Relaxed structures: Hg2SeTe

Films of Hg2SeTe with (11-20) faces were cut to different thicknesses. Each has the bulk's composition, and bare surfaces. The in-plane lattice was held at the bulk's, and all atoms relaxed.

The (11-20) surface of Hg2SeTe (P3m1), 4.5 Å film, relaxed in PBEsol:
8
Lattice="7.3214 0 0 0 7.7415 0 0 0 15.2348" pbc="T T F"
Te 4.707 6.287 6.139
Se 1.066 4.017 6.431
Hg 7.204 6.227 7.27
Hg 3.484 4.113 7.372
Hg 3.484 0.242 7.863
Hg 7.204 2.356 7.965
Se 1.066 0.146 8.804
Te 4.707 2.417 9.096

The (11-20) surface of Hg2SeTe (P3m1), 6.7 Å film, relaxed in PBEsol:
12
Lattice="7.3214 0 0 0 7.7415 0 0 0 17.4696" pbc="T T F"
Te 4.632 6.653 6.25
Se 0.979 3.759 6.447
Hg 3.449 4.306 6.977
Hg 7.174 6.012 7.035
Te 4.68 2.525 8.735
Hg 0.219 2.676 8.735
Hg 3.695 7.543 8.735
Se 0.996 7.728 8.735
Hg 7.174 6.012 10.434
Hg 3.449 4.306 10.492
Se 0.979 3.759 11.022
Te 4.632 6.653 11.219

The (11-20) surface of Hg2SeTe (P3m1), 8.9 Å film, relaxed in PBEsol:
16
Lattice="7.3214 0 0 0 7.7415 0 0 0 19.7043" pbc="T T F"
Te 4.641 6.551 6.13
Se 0.969 3.836 6.507
Hg 3.443 4.298 7.108
Hg 7.137 6.071 7.145
Hg 3.643 7.638 8.476
Hg 0.148 2.61 8.667
Se 0.981 0.013 8.785
Te 4.637 2.53 8.853
Se 0.981 3.884 10.92
Te 4.637 6.401 10.851
Hg 0.148 6.48 11.038
Hg 3.643 3.768 11.229
Hg 3.443 0.427 12.596
Hg 7.137 2.2 12.559
Se 0.969 7.707 13.198
Te 4.641 2.68 13.574

The (11-20) surface of Hg2SeTe (P3m1), 11.2 Å film, relaxed in PBEsol:
20
Lattice="7.3214 0 0 0 7.7415 0 0 0 21.9391" pbc="T T F"
Te 4.627 6.61 6.179
Se 0.927 3.828 6.521
Hg 3.406 4.328 7.014
Hg 7.125 6.073 7.164
Hg 3.615 7.597 8.574
Te 4.638 2.51 8.69
Hg 0.144 2.645 8.735
Se 0.958 0.02 8.816
Se 1.004 3.841 10.97
Hg 3.705 3.826 10.97
Hg 0.131 6.378 10.97
Te 4.617 6.473 10.97
Se 0.958 0.02 13.123
Te 4.638 2.51 13.249
Hg 0.144 2.645 13.204
Hg 3.615 7.597 13.365
Hg 7.125 6.073 14.775
Hg 3.406 4.328 14.925
Se 0.927 3.828 15.418
Te 4.627 6.61 15.76
